Relaxed structures: Na5Cl3Br2

Films of Na5Cl3Br2 were cut with (001) or (100) faces. Each has the bulk's composition, and bare surfaces. Indices refer to the conventional cell of the ordered crystal (C2/m). On the cubic axes of the simpler crystal in which Cl and Br aren't told apart, (001) is of the type {210} and (100) is of the type {310}. The in-plane lattice was held at the bulk's, and all atoms relaxed.

Na5Cl3Br2 (C2/m), relaxed in PBEsol (Quantum ESPRESSO):
{"group": "C2/m", "cell": {"a": 12.825, "b": 5.756, "c": 9.077, "beta": 134.93}, "sites": [["Br", "4i", 0.1979, 0, 0.5985], ["Cl", "2a", 0, 0, 0], ["Cl", "4i", 0.0998, 0.5, 0.8025], ["Na", "2b", 0, 0.5, 0], ["Na", "4i", 0.1047, 0, 0.8171], ["Na", "4i", 0.1955, 0.5, 0.6038]]}

The (001) surface of Na5Cl3Br2 (C2/m), 12.8 Å film, relaxed in PBEsol (Quantum ESPRESSO):
20
Lattice="5.7564 0 0 -2.8782 6.4126 0 0 0 24.5522" pbc="T T F"
Br 2.878 4.992 6.372
Na 0 4.909 6.684
Cl 0 2.547 7.908
Na 2.878 2.609 7.963
Na 2.878 6.394 8.942
Cl 2.878 0.031 8.978
Na 0 3.915 10.295
Cl 2.878 3.906 10.374
Br 0 1.271 11.614
Na 2.878 1.363 11.587
Br 0 5.15 12.938
Na 2.878 5.057 12.966
Cl 2.878 2.514 14.178
Na 0 2.505 14.258
Na 2.878 0.026 15.611
Cl 2.878 6.39 15.574
Na 2.878 3.811 16.589
Cl 0 3.873 16.644
Na 0 1.511 17.868
Br 2.878 1.428 18.18

The (100) surface of Na5Cl3Br2 (C2/m), 9.1 Å film, relaxed in PBEsol (Quantum ESPRESSO):
20
Lattice="5.7564 0 0 0 9.0769 0 0 0 21.1084" pbc="T T F"
Br 2.878 8.319 6.325
Na 0 8.476 6.678
Na 2.878 1.941 7.382
Cl 0 1.963 7.423
Cl 2.878 4.511 8.342
Na 0 4.52 8.358
Na 2.878 7.147 9.067
Cl 0 7.203 9.123
Br 2.878 0.849 10.043
Na 0 0.847 10.083
Na 2.878 3.664 11.025
Br 0 3.662 11.066
Na 0 6.441 12.041
Cl 2.878 6.386 11.986
Cl 0 0 12.767
Na 2.878 9.069 12.75
Cl 2.878 2.549 13.685
Na 0 2.57 13.726
Na 2.878 5.112 14.431
Br 0 5.269 14.784
